Relaxed structures: YWN3

Biaxial strain was applied to YWN3 in the (001) plane. Positive strain is tensile. Indices refer to the conventional cell of the ordered crystal (Pm). The atoms and the rest of the lattice relaxed, so that the only stress is the imposed one.

YWN3 (Pm), -1.2% biaxial strain in the (001) plane, relaxed in r2SCAN (VASP):
{"group": "Pm", "cell": {"a": 4.002, "b": 3.579, "c": 5.612, "beta": 110.47}, "sites": [["N", "1a", 0.3921, 0, 0.7953], ["N", "1b", 0.1671, 0.5, 0.2874], ["N", "1b", 0.8488, 0.5, 0.7038], ["W", "1b", 0.349, 0.5, 0.6286], ["Y", "1a", 0.9981, 0, 0.0018]]}

YWN3 (Pm), -1.2% biaxial strain in the (001) plane, relaxed in PBEsol (Quantum ESPRESSO):
{"group": "Pm", "cell": {"a": 3.953, "b": 3.563, "c": 5.583, "beta": 110.58}, "sites": [["N", "1a", 0.3955, 0, 0.7952], ["N", "1b", 0.1619, 0.5, 0.2864], ["N", "1b", 0.8538, 0.5, 0.704], ["W", "1b", 0.3424, 0.5, 0.6293], ["Y", "1a", 0.0016, 0, 0.002]]}

YWN3 (Pm), +1.2% biaxial strain in the (001) plane, relaxed in r2SCAN (VASP):
{"group": "Pm", "cell": {"a": 4.099, "b": 3.666, "c": 5.527, "beta": 111.01}, "sites": [["N", "1a", 0.3893, 0, 0.7931], ["N", "1b", 0.1709, 0.5, 0.2866], ["N", "1b", 0.8424, 0.5, 0.7059], ["W", "1b", 0.3573, 0.5, 0.6328], ["Y", "1a", 0.9953, 0, 0.9984]]}

YWN3 (Pm), +1.2% biaxial strain in the (001) plane, relaxed in PBEsol (Quantum ESPRESSO):
{"group": "Pm", "cell": {"a": 4.049, "b": 3.65, "c": 5.488, "beta": 110.96}, "sites": [["N", "1a", 0.3916, 0, 0.7931], ["N", "1b", 0.1674, 0.5, 0.2858], ["N", "1b", 0.8476, 0.5, 0.7056], ["W", "1b", 0.352, 0.5, 0.6339], ["Y", "1a", 0.9965, 0, 0.9985]]}

YWN3 (Pm), +2.4% biaxial strain in the (001) plane, relaxed in r2SCAN (VASP):
{"group": "Pm", "cell": {"a": 4.147, "b": 3.71, "c": 5.483, "beta": 111.23}, "sites": [["N", "1a", 0.3882, 0, 0.792], ["N", "1b", 0.173, 0.5, 0.2861], ["N", "1b", 0.8388, 0.5, 0.7071], ["W", "1b", 0.3612, 0.5, 0.635], ["Y", "1a", 0.994, 0, 0.9968]]}

YWN3 (Pm), +2.4% biaxial strain in the (001) plane, relaxed in PBEsol (Quantum ESPRESSO):
{"group": "Pm", "cell": {"a": 4.097, "b": 3.693, "c": 5.437, "beta": 111.06}, "sites": [["N", "1a", 0.3899, 0, 0.792], ["N", "1b", 0.1706, 0.5, 0.2852], ["N", "1b", 0.844, 0.5, 0.7067], ["W", "1b", 0.3565, 0.5, 0.6362], ["Y", "1a", 0.9941, 0, 0.9969]]}

YWN3 (Pm), +2.4% biaxial strain in the (001) plane, other dimensions held, relaxed in r2SCAN (VASP):
{"group": "Pm", "cell": {"a": 4.148, "b": 3.71, "c": 5.587, "beta": 111.22}, "sites": [["N", "1a", 0.3868, 0, 0.7895], ["N", "1b", 0.1737, 0.5, 0.2896], ["N", "1b", 0.8399, 0.5, 0.71], ["W", "1b", 0.36, 0.5, 0.633], ["Y", "1a", 0.9948, 0, 0.9948]]}

YWN3 (Pm), +2.4% biaxial strain in the (001) plane, other dimensions held, relaxed in PBEsol (Quantum ESPRESSO):
{"group": "Pm", "cell": {"a": 4.097, "b": 3.693, "c": 5.552, "beta": 111.24}, "sites": [["N", "1a", 0.3889, 0, 0.7894], ["N", "1b", 0.1696, 0.5, 0.289], ["N", "1b", 0.8453, 0.5, 0.7096], ["W", "1b", 0.3552, 0.5, 0.6341], ["Y", "1a", 0.9961, 0, 0.9948]]}
